Y4Hf3ZrAs4 (C2/m)

This crystal was modelled from YZrSb (I4/mmm) by replacing 75% of the Zr by Hf in an ordered pattern, then replacing Sb by As.

How was it computed?
Our DFT code relaxed the cell in r2SCAN, with our DFT code's soft PAW datasets, plane waves to 500 eV, Gaussian smearing of 0.1 eV. A copy was also relaxed with the hybrid HSE06 (our DFT code), PBEsol (our DFT code) and the machine-learned potential PET-OMat-S.

Computing times, on virtual CPUs of a shared AMD EPYC server
Method | k-points | One run
r2SCAN (our DFT code) | 6×6×6 | 1.9 min on 2 CPUs
PBEsol (our DFT code) | 6×6×6 | 2 min on 1 CPU
MS-PBEl (VASP) | 6×6×6 | not given
HSE06 (our DFT code) | 6×6×6 | 81 s on 16 CPUs
HISS (our DFT code) | 6×6×6 | 72 s on 16 CPUs
PET-OMat-S | n/a | under 1 s on 1 CPU
One run is the wall time to compute the 12-atom cell from scratch, at fixed geometry with those k-points, plus any analysis of its bands, orbitals and charges, which differs between methods.

HSE06 tends to make a metal's bands too wide and its moments too large, so a GGA is often nearer to measurement. The density of states is a broadened average over interpolated bands, and can be 20% or more from the value at the Fermi level itself.

Where are the atoms?
Monoclinic, C2/m (No. 12), with a = 5.759 Å, b = 15.881 Å, c = 5.758 Å, β = 90.3°
Y 8j (0.249, 0.1778, 0.249)
Zr 2a (0, 0, 0)
Hf 2d (0, 1/2, 1/2), 2c (0, 0, 1/2), 2b (0, 1/2, 0)
As 8j (0.248, 0.3700, 0.252)

What is known of its stability?
At 0 K, r2SCAN finds no imaginary vibration at the zone centre.

What does the calculation predict?
Property | Method and value
Formation energy (eV/atom) | r2SCAN gives −1.075, HSE06 gives −1.062, PBEsol gives −1.017, PET-OMat-S gives −0.952
Volume per atom (Å³) | r2SCAN gives 21.94, HSE06 gives 21.95, PBEsol gives 21.18, PET-OMat-S gives 22.05
Bulk modulus (GPa) | PBEsol gives 102, PET-OMat-S gives 92
Density of states within 0.4 eV of E_F (states/eV per atom) | r2SCAN gives 0.81, HSE06 gives 0.71, PBEsol gives 0.81
Shear modulus (GPa) | PBEsol gives 58, PET-OMat-S gives 52
Debye temperature from elasticity (K) | PBEsol gives 314, PET-OMat-S gives 299
Highest phonon at Γ (cm⁻¹) | r2SCAN gives 230, PBEsol gives 235, PET-OMat-S gives 217

It has no band gap in r2SCAN, and the states at the Fermi level are mainly Y d and Hf d. It has none in HSE06 or HISS either.